Al6Te7 (P21/m)

Al6Te7 was modelled from In6Se7 (P21) by replacing In by Al, then replacing Se by Te.

Structure relaxed by PBE in the program VASP.

Computing times, on virtual CPUs of a shared server
Method | k-points | One run
PBE (VASP) | 4×8×2 | 3.8 min on 4 CPUs
One run is the wall time to compute the 26-atom cell from scratch, at fixed geometry with those k-points, plus any analysis of its bands, orbitals and charges, which differs between methods.

The density of states is a broadened average over interpolated bands, and can be 20% or more from the value at the Fermi level itself.

Property | PBE
Formation energy (eV/atom) | −0.264
Volume per atom (Å³) | 27.11
Density of states within 0.4 eV of E_F (states/eV per atom) | 0.18

It has no band gap in PBE, and the states at the Fermi level are mainly Te p and Al s. The machine-learned potential SevenNet-0 has no result, as it relaxes the crystal to another structure.

data_Al6Te7
_symmetry_space_group_name_H-M 'P21/m'
_symmetry_Int_Tables_number 11
_cell_length_a 9.536
_cell_length_b 4.182
_cell_length_c 17.907
_cell_angle_alpha 90
_cell_angle_beta 99.29
_cell_angle_gamma 90
loop_
_atom_site_label
_atom_site_fract_x
_atom_site_fract_y
_atom_site_fract_z
Te1 0.7591 0.25 0.2718
Te2 0.229 0.25 0.1742
Te3 0.4715 0.25 0.404
Te4 0.5508 0.75 0.0956
Te5 0.1238 0.75 0.3377
Te6 0.8377 0.25 0.0109
Te7 0.1674 0.25 0.5312
Al1 0.3942 0.75 0.2755
Al2 0.6728 0.25 0.5332
Al3 0.0178 0.75 0.6062
Al4 0.3557 0.25 0.0444
Al5 0.0422 0.75 0.1178
Al6 0.1816 0.25 0.8141